Relaxed structures: Rh2AgSe4

In Rh2AgSe4, one Se atom in 16 was replaced by Cl, Te or I. All runs used one cell of 28 atoms, in which the atoms and the lattice relaxed.

Rh2AgSe4 (I41/amd), relaxed in r2SCAN:
{"group": "I4_1/amd", "origin": 2, "cell": {"a": 7.477, "c": 10.593}, "sites": [["Ag", "4b", 0, 0.25, 0.375], ["Rh", "8c", 0, 0, 0], ["Se", "16h", 0, 0.0305, 0.7657]]}

Rh2AgSe4 (I41/amd), relaxed in PBEsol:
{"group": "I4_1/amd", "origin": 2, "cell": {"a": 7.407, "c": 10.497}, "sites": [["Ag", "4b", 0, 0.25, 0.375], ["Rh", "8c", 0, 0, 0], ["Se", "16h", 0, 0.0304, 0.7658]]}

Cl substituting for Se in Rh2AgSe4 (I41/amd), 1 in 16, relaxed in r2SCAN:
28
Lattice="5.3047 0.0394 5.3047 5.2741 0 -5.2741 0.0394 10.599 0.0394" pbc="T T T"
Se 4.122 1.17 -4.107
Rh 3.998 9.28 -3.877
Se 3.831 6.797 -3.768
Ag 2.66 2.661 -2.614
Se 6.778 1.51 -1.464
Se 3.799 9.124 -1.475
Se 1.506 6.797 -1.443
Rh 6.612 3.997 -1.293
Rh 3.993 6.622 -1.282
Rh 1.397 9.28 -1.276
Se 1.167 1.17 -1.152
Se 4.14 4.155 -1.134
Se 6.478 6.479 -1.093
Ag 5.318 10.612 0.043
Se 6.469 4.164 1.195
Se 4.181 6.479 1.204
Se 1.212 9.481 1.212
Rh 1.33 1.376 1.33
Rh 3.982 3.997 1.338
Rh 6.662 6.63 1.388
Se 3.81 1.51 1.504
Se 1.499 3.834 1.499
Se 6.819 9.131 1.544
Ag 2.622 7.905 2.622
Se 3.829 3.795 3.829
Rh 3.987 1.398 3.987
Cl 4.157 9.442 4.157
Ag 5.307 5.324 5.307

Cl substituting for Se in Rh2AgSe4 (I41/amd), 1 in 16, relaxed in PBEsol:
28
Lattice="5.2554 0.0385 5.2554 5.22 0 -5.22 0.0385 10.5031 0.0385" pbc="T T T"
Se 4.081 1.159 -4.06
Rh 3.961 9.198 -3.847
Se 3.79 6.737 -3.735
Ag 2.629 2.639 -2.591
Se 3.76 9.034 -1.46
Se 6.713 1.494 -1.443
Se 1.485 6.737 -1.43
Rh 6.545 3.959 -1.28
Rh 3.949 6.561 -1.271
Rh 1.373 9.198 -1.259
Se 1.16 1.159 -1.139
Se 4.096 4.116 -1.124
Se 6.413 6.42 -1.082
Ag 5.26 10.508 0.04
Se 6.405 4.127 1.185
Se 4.138 6.42 1.193
Se 1.204 9.398 1.204
Rh 1.32 1.365 1.32
Rh 3.94 3.959 1.326
Rh 6.595 6.569 1.375
Se 3.777 1.494 1.493
Se 1.481 3.801 1.481
Se 6.751 9.046 1.531
Ag 2.612 7.848 2.612
Se 3.791 3.758 3.791
Rh 3.955 1.374 3.955
Cl 4.131 9.371 4.131
Ag 5.252 5.271 5.252

Cl substituting for Se in Rh2AgSe4 (I41/amd), 1 in 16, relaxed in HSE06:
28
Lattice="5.312 0.0784 5.312 5.2559 0 -5.2559 0.0785 10.5712 0.0785" pbc="T T T"
Se 4.126 1.165 -4.099
Rh 4.01 9.257 -3.847
Se 3.83 6.785 -3.711
Ag 2.673 2.664 -2.583
Se 6.784 1.538 -1.453
Se 3.805 9.109 -1.45
Se 1.545 6.785 -1.426
Rh 6.624 4.003 -1.253
Rh 4.011 6.624 -1.245
Rh 1.409 9.257 -1.246
Se 1.157 1.165 -1.13
Se 4.163 4.168 -1.093
Se 6.479 6.469 -1.039
Ag 5.34 10.593 0.084
Se 6.469 4.195 1.213
Se 4.217 6.469 1.223
Se 1.232 9.473 1.232
Rh 1.339 1.378 1.339
Rh 4.003 4.003 1.368
Rh 6.683 6.648 1.427
Se 3.803 1.538 1.528
Se 1.534 3.82 1.534
Se 6.861 9.133 1.605
Ag 2.652 7.9 2.652
Se 3.843 3.794 3.843
Rh 3.995 1.402 3.995
Cl 4.214 9.462 4.214
Ag 5.329 5.347 5.329

Te substituting for Se in Rh2AgSe4 (I41/amd), 1 in 16, relaxed in r2SCAN:
28
Lattice="5.2947 -0.0522 5.2947 5.3248 0 -5.3248 -0.0522 10.6374 -0.0522" pbc="T T T"
Rh 3.933 9.303 -3.995
Se 3.803 6.817 -3.833
Se 6.791 1.491 -1.529
Se 1.491 6.817 -1.521
Se 3.833 9.122 -1.492
Rh 6.63 3.967 -1.355
Rh 3.973 6.632 -1.352
Rh 1.33 9.303 -1.392
Se 4.137 4.136 -1.188
Se 6.443 6.435 -1.196
Ag 5.352 0.016 0.027
Ag 0.009 5.349 0.009
Se 9.435 1.113 1.122
Se 6.457 4.115 1.133
Se 4.129 6.435 1.118
Se 1.091 9.477 1.091
Rh 1.306 1.323 1.306
Rh 3.97 3.967 1.305
Rh 6.615 6.607 1.29
Se 6.758 9.091 1.433
Se 3.795 1.491 1.466
Se 1.477 3.811 1.477
Ag 2.466 7.827 2.466
Ag 7.937 2.601 2.613
Se 3.793 3.842 3.793
Rh 3.947 1.341 3.947
Te 4.026 9.384 4.026
Se 6.447 1.113 4.11

Te substituting for Se in Rh2AgSe4 (I41/amd), 1 in 16, relaxed in PBEsol:
28
Lattice="5.2457 -0.0466 5.2457 5.2711 0 -5.2711 -0.0466 10.5405 -0.0466" pbc="T T T"
Rh 3.897 9.224 -3.947
Se 3.766 6.759 -3.795
Se 6.728 1.478 -1.508
Se 1.476 6.759 -1.505
Se 3.8 9.039 -1.471
Rh 1.325 9.224 -1.374
Rh 6.568 3.929 -1.336
Rh 3.933 6.571 -1.338
Se 4.099 4.1 -1.172
Se 6.379 6.375 -1.182
Ag 5.298 0.017 0.027
Ag 0.014 5.301 0.014
Se 9.347 1.109 1.118
Se 6.399 4.083 1.127
Se 4.089 6.375 1.108
Se 1.083 9.391 1.083
Rh 1.298 1.308 1.298
Rh 3.936 3.929 1.297
Rh 6.551 6.553 1.28
Se 6.694 9.013 1.423
Se 3.763 1.478 1.457
Se 1.468 3.774 1.468
Ag 2.447 7.758 2.447
Ag 7.865 2.585 2.594
Se 3.763 3.811 3.763
Rh 3.916 1.338 3.916
Te 3.989 9.301 3.989
Se 6.389 1.109 4.075

Te substituting for Se in Rh2AgSe4 (I41/amd), 1 in 16, relaxed in HSE06:
28
Lattice="5.285 -0.0872 5.285 5.3234 0 -5.3234 -0.0875 10.5957 -0.0875" pbc="T T T"
Rh 3.908 9.259 -4.02
Se 3.766 6.794 -3.841
Se 6.794 1.476 -1.552
Se 1.482 6.794 -1.557
Se 3.783 9.065 -1.541
Rh 6.607 3.939 -1.379
Rh 3.949 6.594 -1.374
Rh 1.303 9.259 -1.415
Se 4.133 4.118 -1.191
Se 6.405 6.394 -1.206
Ag 5.353 -0.002 0.03
Ag -0.008 5.325 -0.008
Se 9.435 1.061 1.093
Se 6.417 4.082 1.094
Se 4.117 6.394 1.082
Se 1.054 9.434 1.054
Rh 1.3 1.309 1.3
Rh 3.944 3.939 1.283
Rh 6.585 6.555 1.262
Se 6.736 9.023 1.413
Se 3.772 1.476 1.471
Se 1.47 3.782 1.47
Ag 2.439 7.78 2.439
Ag 7.906 2.555 2.582
Se 3.749 3.791 3.749
Rh 3.932 1.315 3.932
Te 4.01 9.333 4.01
Se 6.416 1.061 4.111

I substituting for Se in Rh2AgSe4 (I41/amd), 1 in 16, relaxed in r2SCAN:
28
Lattice="5.3164 -0.0168 5.3164 5.3248 0 -5.3248 -0.0168 10.659 -0.0168" pbc="T T T"
Se 4.166 1.192 -4.147
Rh 3.985 9.338 -3.931
Se 3.832 6.843 -3.81
Ag 2.66 2.669 -2.665
Se 6.821 1.52 -1.501
Se 1.515 6.843 -1.493
Se 3.836 9.163 -1.488
Rh 6.634 3.99 -1.331
Rh 3.992 6.628 -1.333
Rh 1.393 9.338 -1.339
Se 1.178 1.192 -1.159
Se 4.156 4.154 -1.169
Se 6.464 6.458 -1.143
Ag 5.361 0.027 0.036
Ag 0.016 5.353 0.016
Se 4.182 6.458 1.139
Se 1.146 9.537 1.146
Se 6.488 4.154 1.163
Rh 1.335 1.369 1.335
Rh 3.994 3.99 1.309
Rh 6.668 6.645 1.343
Se 3.823 1.52 1.496
Se 1.498 3.842 1.498
Se 6.827 9.141 1.503
Ag 2.386 7.72 2.386
Se 3.822 3.844 3.822
Rh 3.986 1.417 3.986
I 4.023 9.382 4.023

I substituting for Se in Rh2AgSe4 (I41/amd), 1 in 16, relaxed in PBEsol:
28
Lattice="5.2646 -0.0211 5.2646 5.2729 0 -5.2729 -0.0211 10.5616 -0.0211" pbc="T T T"
Se 4.125 1.179 -4.106
Rh 3.942 9.253 -3.904
Se 3.789 6.782 -3.781
Se 6.754 1.501 -1.485
Se 1.492 6.782 -1.484
Se 3.795 9.069 -1.478
Rh 6.568 3.949 -1.321
Rh 3.945 6.567 -1.327
Rh 1.369 9.253 -1.331
Se 4.112 4.114 -1.161
Se 1.167 1.179 -1.147
Se 6.394 6.394 -1.14
Ag 5.306 0.019 0.033
Ag 0.014 5.303 0.014
Se 6.422 4.114 1.149
Se 4.133 6.394 1.122
Se 1.13 9.446 1.13
Rh 1.323 1.351 1.323
Rh 3.952 3.949 1.295
Rh 6.595 6.581 1.322
Se 3.788 1.501 1.482
Se 1.481 3.803 1.481
Se 6.753 9.052 1.48
Ag 2.39 7.678 2.39
Ag 7.894 2.624 2.621
Se 3.78 3.808 3.78
Rh 3.95 1.395 3.95
I 3.99 9.309 3.99

I substituting for Se in Rh2AgSe4 (I41/amd), 1 in 16, relaxed in HSE06:
28
Lattice="5.3203 -0.002 5.3203 5.3111 0 -5.3111 -0.002 10.6141 -0.002" pbc="T T T"
Se 4.172 1.184 -4.147
Rh 3.983 9.296 -3.918
Se 3.812 6.817 -3.778
Ag 2.662 2.664 -2.649
Se 6.828 1.526 -1.503
Se 1.533 6.817 -1.499
Se 3.825 9.126 -1.486
Rh 6.636 3.98 -1.313
Rh 3.994 6.614 -1.317
Rh 1.393 9.296 -1.328
Se 1.164 1.184 -1.139
Se 4.173 4.15 -1.138
Se 6.45 6.433 -1.114
Ag 5.348 0.025 0.037
Ag 0.019 5.328 0.019
Se 4.197 6.433 1.139
Se 1.149 9.5 1.149
Se 6.473 4.153 1.162
Rh 1.339 1.362 1.339
Rh 3.998 3.98 1.325
Rh 6.667 6.629 1.356
Se 3.808 1.526 1.517
Se 1.519 3.82 1.519
Se 6.848 9.109 1.537
Ag 2.428 7.722 2.428
Se 3.817 3.826 3.817
Rh 3.988 1.407 3.988
I 4.062 9.365 4.062
